Relaxed structures: Hf3Au5

In Hf3Au5, every Hf atom was replaced by Sc, Mn or Zr. Each began in the structure of Hf3Au5, and the atoms and the lattice relaxed within its symmetry.

Sc3Au5 (P4/mmm), relaxed in r2SCAN (VASP):
{"group": "P4/mmm", "cell": {"a": 3.525, "c": 12.007}, "sites": [["Au", "1b", 0, 0, 0.5], ["Au", "2g", 0, 0, 0.2491], ["Au", "2h", 0.5, 0.5, 0.1196], ["Sc", "1a", 0, 0, 0], ["Sc", "2h", 0.5, 0.5, 0.3628]]}

Sc3Au5 (P4/mmm), relaxed in PBEsol (VASP):
{"group": "P4/mmm", "cell": {"a": 3.495, "c": 11.865}, "sites": [["Au", "1b", 0, 0, 0.5], ["Au", "2g", 0, 0, 0.2488], ["Au", "2h", 0.5, 0.5, 0.1202], ["Sc", "1a", 0, 0, 0], ["Sc", "2h", 0.5, 0.5, 0.3631]]}

Mn3Au5 (P4/mmm), spin-polarized, relaxed in PBEsol (VASP):
{"group": "P4/mmm", "cell": {"a": 3.32, "c": 11.563}, "sites": [["Au", "1b", 0, 0, 0.5], ["Au", "2g", 0, 0, 0.2556], ["Au", "2h", 0.5, 0.5, 0.1202], ["Mn", "1a", 0, 0, 0], ["Mn", "2h", 0.5, 0.5, 0.3716]]}

Zr3Au5 (P4/mmm), relaxed in PBEsol (VASP):
{"group": "P4/mmm", "cell": {"a": 3.519, "c": 11.992}, "sites": [["Au", "1b", 0, 0, 0.5], ["Au", "2g", 0, 0, 0.2438], ["Au", "2h", 0.5, 0.5, 0.122], ["Zr", "1a", 0, 0, 0], ["Zr", "2h", 0.5, 0.5, 0.3649]]}
